Relaxed structures: CdSe

In CdSe, one Cd atom in 16 was replaced by Y, Gd or Er. All runs used one cell of 32 atoms, in which the atoms and the lattice relaxed.

Y substituting for Cd in CdSe (Fm-3m), 1 in 16, relaxed in PBEsol:
{"group": "Im-3m", "cell": {"a": 11.297}, "sites": [["Cd", "6b", 0, 0, 0.5], ["Cd", "24h", 0, 0.2517, 0.2517], ["Se", "8c", 0.25, 0.25, 0.25], ["Se", "12d", 0, 0.25, 0.5], ["Se", "12e", 0, 0, 0.2517], ["Y", "2a", 0, 0, 0]]}

Gd substituting for Cd in CdSe (Fm-3m), 1 in 16, spin-polarized, relaxed in PBEsol:
{"group": "Im-3m", "cell": {"a": 11.303}, "sites": [["Cd", "6b", 0, 0, 0.5], ["Cd", "24h", 0, 0.2519, 0.2519], ["Gd", "2a", 0, 0, 0], ["Se", "8c", 0.25, 0.25, 0.25], ["Se", "12d", 0, 0.25, 0.5], ["Se", "12e", 0, 0, 0.2533]]}

Er substituting for Cd in CdSe (Fm-3m), 1 in 16, spin-polarized, relaxed in PBEsol:
{"group": "Im-3m", "cell": {"a": 11.292}, "sites": [["Cd", "6b", 0, 0, 0.5], ["Cd", "24h", 0, 0.2514, 0.2514], ["Er", "2a", 0, 0, 0], ["Se", "8c", 0.25, 0.25, 0.25], ["Se", "12d", 0, 0.25, 0.5], ["Se", "12e", 0, 0, 0.2531]]}
